Pd12AuPb3 (P4/mmm)

Pd12AuPb3 was derived from Pd12NiSn3 (P4/mmm) by replacing Ni by Au, then replacing Sn by Pb.

Method
Structure relaxed by r2SCAN in the program VASP. Relaxed separately: PBEsol (VASP) and the machine-learned potential PET-OMat-S.

Computing times, on virtual CPUs of a shared AMD EPYC server
Method | k-points | One run
r2SCAN (VASP) | 7×7×2 | 4.1 min on 8 CPUs
PBEsol (VASP) | 7×7×2 | 2.9 min on 6 CPUs
r2SCAN+rVV10 (VASP) | 7×7×2 | 11 min on 6 CPUs
TASK (VASP) | 7×7×2 | 3.7 min on 6 CPUs
HSE06 (VASP) | 8×8×2 | 1.7 h on 16 CPUs
PET-OMat-S | n/a | under 1 s on 1 CPU
One run is the wall time to compute the 16-atom cell from scratch, at fixed geometry with those k-points, plus any analysis of its bands, orbitals and charges, which differs between methods. HSE06 (VASP) takes its exact exchange from every second k-point along each axis.

Optical values are for the mean permittivity over polarisations, from direct transitions, broadened by 0.1 eV or more, and lack excitons, local fields and phonons. They have a k-mesh of their own (10×10×4), which can leave them a few per cent off. Free electrons have Gaussian fillings of 0.2 eV here, and an assumed damping of 0.1 eV. In tests on known metals, the reflectance of orange or red light was typically 5 points off, but up to 30 in coloured ones such as copper and gold. In tests on known crystals, the index and extinction at 193 nm were typically 0.1 off, and at times 0.6.

Structure
The crystal is tetragonal (P4/mmm). Its primitive cell in extended XYZ format, in Å:
16
Lattice="0 2.8745 -2.8745 0 2.8745 2.8745 16.0804 0 0" pbc="T T T"
Au 0 0 0
Pd 0 2.874 0
Pd 8.04 2.874 0
Pd 3.983 2.874 0
Pd 12.097 2.874 0
Pd 1.94 1.437 1.437
Pd 14.14 1.437 1.437
Pd 1.94 1.437 -1.437
Pd 14.14 1.437 -1.437
Pd 5.997 1.437 1.437
Pd 10.083 1.437 1.437
Pd 5.997 1.437 -1.437
Pd 10.083 1.437 -1.437
Pb 8.04 0 0
Pb 3.931 0 0
Pb 12.149 0 0

Properties
Property | r2SCAN | PBEsol | PET-OMat-S
Formation energy (eV/atom) | −0.232 | −0.215 | −0.227
Volume per atom (Å³) | 16.61 | 16.12 | 17.01
Reflectance at 589 nm (%) | 63.9 | 64.5 | n/a
Refractive index at 589 nm | 3.04 | 3.09 | n/a
Extinction coefficient at 193 nm | 1.67 | 1.70 | n/a
Bulk modulus (GPa) | n/a | n/a | 131

It has no band gap in r2SCAN, and the states at the Fermi level are mainly Pd d. It has none in HSE06 either.

Stability
At 0 K, PET-OMat-S finds no imaginary vibration in a supercell of 64 atoms.